Relaxed structures: AgTlTe

Films of AgTlTe with (010) faces were cut to different thicknesses. Each has the bulk's composition, and bare surfaces. The in-plane lattice was held at the bulk's, and all atoms relaxed.

The (010) surface of AgTlTe (Pnma), 4.8 Å film, relaxed in r2SCAN:
12
Lattice="7.9212 0 0 0 8.7868 0 0 0 15.4172" pbc="T T F"
Tl 4.323 3.747 5.955
Tl 7.559 8.141 5.955
Te 2.301 1.293 6.41
Te 1.66 5.686 6.41
Ag 0.734 3.221 7.544
Ag 3.227 7.615 7.544
Ag 4.694 1.172 7.874
Ag 7.187 5.565 7.874
Te 6.261 3.101 9.008
Te 5.621 7.494 9.008
Tl 0.362 0.646 9.462
Tl 3.599 5.039 9.462

The (010) surface of AgTlTe (Pnma), 4.8 Å film, relaxed in PBEsol:
12
Lattice="7.7784 0 0 0 8.5593 0 0 0 15.4172" pbc="T T F"
Tl 4.352 3.884 6.122
Tl 7.316 8.164 6.122
Te 2.461 1.409 6.342
Te 1.428 5.689 6.342
Ag 0.92 3.229 7.631
Ag 2.969 7.508 7.631
Ag 4.809 1.051 7.786
Ag 6.859 5.33 7.786
Te 6.351 2.87 9.075
Te 5.317 7.15 9.075
Tl 0.463 0.395 9.296
Tl 3.427 4.675 9.296

The (010) surface of AgTlTe (Pnma), 7.3 Å film, relaxed in r2SCAN:
18
Lattice="7.9212 0 0 0 8.7868 0 0 0 17.8344" pbc="T T F"
Te 2.817 1.219 6.29
Te 1.143 5.613 6.29
Tl 5.924 0.47 6.441
Tl 5.958 4.864 6.441
Ag 1 3.024 7.373
Ag 2.96 7.417 7.373
Tl 0.666 0.044 8.917
Ag 3.602 1.349 8.917
Te 6.529 2.651 8.917
Tl 3.295 4.437 8.917
Ag 0.359 5.743 8.917
Te 5.353 7.044 8.917
Ag 1 3.024 10.461
Ag 2.96 7.417 10.461
Tl 5.924 0.47 11.394
Tl 5.958 4.864 11.394
Te 2.817 1.219 11.544
Te 1.143 5.613 11.544

The (010) surface of AgTlTe (Pnma), 7.3 Å film, relaxed in PBEsol:
18
Lattice="7.7784 0 0 0 8.5593 0 0 0 17.8344" pbc="T T F"
Te 2.794 1.208 6.312
Te 1.095 5.487 6.312
Tl 5.871 0.448 6.482
Tl 5.797 4.727 6.482
Ag 0.971 2.942 7.403
Ag 2.919 7.222 7.403
Tl 0.675 0.051 8.917
Ag 3.608 1.281 8.917
Te 6.378 2.596 8.917
Tl 3.215 4.331 8.917
Ag 0.281 5.56 8.917
Te 5.29 6.876 8.917
Ag 0.971 2.942 10.432
Ag 2.919 7.222 10.432
Tl 5.871 0.448 11.352
Tl 5.797 4.727 11.352
Te 2.794 1.208 11.522
Te 1.095 5.487 11.522

The (010) surface of AgTlTe (Pnma), 9.7 Å film, relaxed in r2SCAN:
24
Lattice="7.9212 0 0 0 8.7868 0 0 0 20.2516" pbc="T T F"
Te 3.292 1.47 6.327
Te 0.669 5.864 6.327
Tl 6.401 0.145 6.571
Tl 5.481 4.539 6.571
Ag 1.234 3.191 6.736
Ag 2.727 7.584 6.736
Te 7.048 2.655 8.815
Te 4.834 7.048 8.815
Ag 4.372 1.623 8.899
Ag 7.51 6.017 8.899
Tl 1.428 0.11 9.073
Tl 2.533 4.503 9.073
Tl 5.389 4.284 11.178
Tl 6.493 8.677 11.178
Te 3.087 1.739 11.437
Ag 0.411 2.77 11.352
Te 0.874 6.132 11.437
Ag 3.55 7.163 11.352
Ag 5.194 1.203 13.515
Ag 6.687 5.596 13.515
Tl 2.441 4.248 13.68
Tl 1.52 8.641 13.68
Te 7.252 2.923 13.925
Te 4.63 7.317 13.925

The (010) surface of AgTlTe (Pnma), 9.7 Å film, relaxed in PBEsol:
24
Lattice="7.7784 0 0 0 8.5593 0 0 0 20.2516" pbc="T T F"
Te 3.275 1.418 6.365
Te 0.614 5.698 6.365
Tl 6.377 0.109 6.637
Tl 5.29 4.388 6.637
Ag 1.185 3.049 6.795
Ag 2.705 7.328 6.795
Ag 4.354 1.499 8.911
Te 6.947 2.614 8.854
Ag 7.313 5.779 8.911
Te 4.72 6.894 8.854
Tl 1.389 0.049 9.084
Tl 2.501 4.328 9.084
Tl 5.278 4.231 11.168
Tl 6.39 8.511 11.168
Ag 0.465 2.78 11.34
Ag 3.424 7.06 11.34
Te 3.058 1.665 11.397
Te 0.831 5.945 11.397
Ag 5.074 1.231 13.456
Ag 6.594 5.511 13.456
Tl 2.488 4.171 13.614
Tl 1.401 8.451 13.614
Te 7.165 2.861 13.887
Te 4.503 7.141 13.887
